Relaxed structures: In2O3

In In2O3, one In atom in 16 (site 1 of 2) was replaced by Mn, Ni or Pt. All runs used one cell of 40 atoms, in which the atoms and the lattice relaxed.

Mn substituting for In (site 1 of 2) in In2O3 (Ia-3), 1 in 16, spin-polarized, relaxed in r2SCAN:
{"group": "P-1", "cell": {"a": 8.72, "b": 8.728, "c": 8.775, "alpha": 109.77, "beta": 109.21, "gamma": 108.91}, "sites": [["In", "1c", 0, 0.5, 0], ["In", "1d", 0.5, 0, 0], ["In", "1h", 0.5, 0.5, 0.5], ["In", "2i", 0.033, 0.2805, 0.2523], ["In", "2i", 0.2106, 0.7504, 0.4663], ["In", "2i", 0.2459, 0.9651, 0.2172], ["In", "2i", 0.2515, 0.462, 0.7179], ["In", "2i", 0.2853, 0.2517, 0.0345], ["In", "2i", 0.4614, 0.2128, 0.7481], ["Mn", "1b", 0, 0, 0.5], ["O", "2i", 0.0029, 0.7918, 0.5448], ["O", "2i", 0.0368, 0.2654, 0.9951], ["O", "2i", 0.0439, 0.5064, 0.7692], ["O", "2i", 0.2126, 0.0064, 0.4605], ["O", "2i", 0.2279, 0.9622, 0.9556], ["O", "2i", 0.231, 0.239, 0.7777], ["O", "2i", 0.2656, 0.5413, 0.5091], ["O", "2i", 0.2673, 0.2286, 0.2737], ["O", "2i", 0.2732, 0.7316, 0.2397], ["O", "2i", 0.4527, 0.7279, 0.9621], ["O", "2i", 0.4613, 0.9535, 0.7221], ["O", "2i", 0.49, 0.539, 0.2673]]}

Mn substituting for In (site 1 of 2) in In2O3 (Ia-3), 1 in 16, spin-polarized, relaxed in PBEsol:
{"group": "P-1", "cell": {"a": 8.722, "b": 8.727, "c": 8.777, "alpha": 109.72, "beta": 109.23, "gamma": 108.96}, "sites": [["In", "1c", 0, 0.5, 0], ["In", "1d", 0.5, 0, 0], ["In", "1h", 0.5, 0.5, 0.5], ["In", "2i", 0.0331, 0.2802, 0.2524], ["In", "2i", 0.21, 0.7501, 0.4663], ["In", "2i", 0.2457, 0.9651, 0.2173], ["In", "2i", 0.2516, 0.4615, 0.7181], ["In", "2i", 0.2849, 0.2513, 0.0337], ["In", "2i", 0.4607, 0.2118, 0.7471], ["Mn", "1b", 0, 0, 0.5], ["O", "2i", 0.0027, 0.794, 0.545], ["O", "2i", 0.0369, 0.2659, 0.9956], ["O", "2i", 0.0441, 0.5064, 0.769], ["O", "2i", 0.2102, 0.0058, 0.4599], ["O", "2i", 0.2268, 0.234, 0.7735], ["O", "2i", 0.2281, 0.9623, 0.9562], ["O", "2i", 0.2652, 0.5405, 0.509], ["O", "2i", 0.2676, 0.2288, 0.2734], ["O", "2i", 0.2733, 0.7322, 0.2404], ["O", "2i", 0.4535, 0.7276, 0.9631], ["O", "2i", 0.461, 0.9533, 0.722], ["O", "2i", 0.4902, 0.5391, 0.2668]]}

Mn substituting for In (site 1 of 2) in In2O3 (Ia-3), 1 in 16, spin-polarized, relaxed in r2SCAN+rVV10:
{"group": "P-1", "cell": {"a": 8.694, "b": 8.706, "c": 8.749, "alpha": 109.78, "beta": 109.2, "gamma": 108.92}, "sites": [["In", "1c", 0, 0.5, 0], ["In", "1d", 0.5, 0, 0], ["In", "1h", 0.5, 0.5, 0.5], ["In", "2i", 0.0329, 0.2805, 0.2523], ["In", "2i", 0.2106, 0.7503, 0.4664], ["In", "2i", 0.246, 0.9652, 0.2173], ["In", "2i", 0.2516, 0.462, 0.718], ["In", "2i", 0.2852, 0.2516, 0.0344], ["In", "2i", 0.4613, 0.2126, 0.7477], ["Mn", "1b", 0, 0, 0.5], ["O", "2i", 0.0033, 0.7922, 0.5452], ["O", "2i", 0.0366, 0.2652, 0.9947], ["O", "2i", 0.0442, 0.5069, 0.7695], ["O", "2i", 0.213, 0.0068, 0.4607], ["O", "2i", 0.2278, 0.9624, 0.9554], ["O", "2i", 0.23, 0.2383, 0.7771], ["O", "2i", 0.2659, 0.5416, 0.5097], ["O", "2i", 0.2672, 0.2287, 0.2739], ["O", "2i", 0.2733, 0.7313, 0.2399], ["O", "2i", 0.4524, 0.7278, 0.9625], ["O", "2i", 0.4616, 0.9532, 0.7221], ["O", "2i", 0.4895, 0.5389, 0.267]]}

Ni substituting for In (site 1 of 2) in In2O3 (Ia-3), 1 in 16, spin-polarized, relaxed in r2SCAN:
{"group": "R-3", "cell": {"a": 14.274, "c": 8.766}, "sites": [["In", "9d", 0, 0.5, 0.5], ["In", "18f", 0.0133, 0.7769, 0.5208], ["In", "18f", 0.0713, 0.1766, 0.147], ["Ni", "3b", 0, 0, 0.5], ["O", "18f", 0.0016, 0.2725, 0.2381], ["O", "18f", 0.01, 0.4816, 0.2534], ["O", "18f", 0.0634, 0.165, 0.893], ["O", "18f", 0.0695, 0.9254, 0.3851]]}

Ni substituting for In (site 1 of 2) in In2O3 (Ia-3), 1 in 16, spin-polarized, relaxed in PBEsol (doubtful):
{"group": "R-3", "cell": {"a": 14.261, "c": 8.759}, "sites": [["In", "9d", 0, 0.5, 0.5], ["In", "18f", 0.0142, 0.7781, 0.5197], ["In", "18f", 0.0709, 0.1759, 0.1478], ["Ni", "3b", 0, 0, 0.5], ["O", "18f", 0.0023, 0.2722, 0.2397], ["O", "18f", 0.0096, 0.4809, 0.2529], ["O", "18f", 0.0634, 0.1652, 0.8934], ["O", "18f", 0.0686, 0.9285, 0.3868]]}

Ni substituting for In (site 1 of 2) in In2O3 (Ia-3), 1 in 16, spin-polarized, relaxed in r2SCAN+rVV10:
{"group": "R-3", "cell": {"a": 14.235, "c": 8.739}, "sites": [["In", "9d", 0, 0.5, 0.5], ["In", "18f", 0.0133, 0.7769, 0.5206], ["In", "18f", 0.0713, 0.1766, 0.1471], ["Ni", "3b", 0, 0, 0.5], ["O", "18f", 0.0015, 0.2726, 0.2385], ["O", "18f", 0.0097, 0.4813, 0.2533], ["O", "18f", 0.0635, 0.1649, 0.8927], ["O", "18f", 0.0693, 0.9254, 0.385]]}

Pt substituting for In (site 1 of 2) in In2O3 (Ia-3), 1 in 16, relaxed in r2SCAN:
{"group": "R-3", "cell": {"a": 14.363, "c": 8.792}, "sites": [["In", "9e", 0, 0.5, 0], ["In", "18f", 0.0136, 0.7738, 0.02], ["In", "18f", 0.0706, 0.1757, 0.6454], ["O", "18f", 0.0017, 0.2707, 0.7396], ["O", "18f", 0.0089, 0.4811, 0.7523], ["O", "18f", 0.063, 0.1646, 0.3913], ["O", "18f", 0.0704, 0.9267, 0.8884], ["Pt", "3a", 0, 0, 0]]}

Pt substituting for In (site 1 of 2) in In2O3 (Ia-3), 1 in 16, relaxed in PBEsol:
{"group": "R-3", "cell": {"a": 14.368, "c": 8.791}, "sites": [["In", "9d", 0, 0.5, 0.5], ["In", "18f", 0.0138, 0.774, 0.5198], ["In", "18f", 0.0705, 0.1756, 0.1455], ["O", "18f", 0.0018, 0.2705, 0.2398], ["O", "18f", 0.0088, 0.481, 0.2522], ["O", "18f", 0.063, 0.1647, 0.8914], ["O", "18f", 0.0703, 0.9274, 0.3891], ["Pt", "3b", 0, 0, 0.5]]}

Pt substituting for In (site 1 of 2) in In2O3 (Ia-3), 1 in 16, relaxed in r2SCAN+rVV10:
{"group": "R-3", "cell": {"a": 14.326, "c": 8.761}, "sites": [["In", "9d", 0, 0.5, 0.5], ["In", "18f", 0.0136, 0.7738, 0.5197], ["In", "18f", 0.0706, 0.1757, 0.1455], ["O", "18f", 0.0016, 0.2708, 0.2399], ["O", "18f", 0.0086, 0.4808, 0.2522], ["O", "18f", 0.063, 0.1645, 0.8909], ["O", "18f", 0.0702, 0.9265, 0.3883], ["Pt", "3b", 0, 0, 0.5]]}
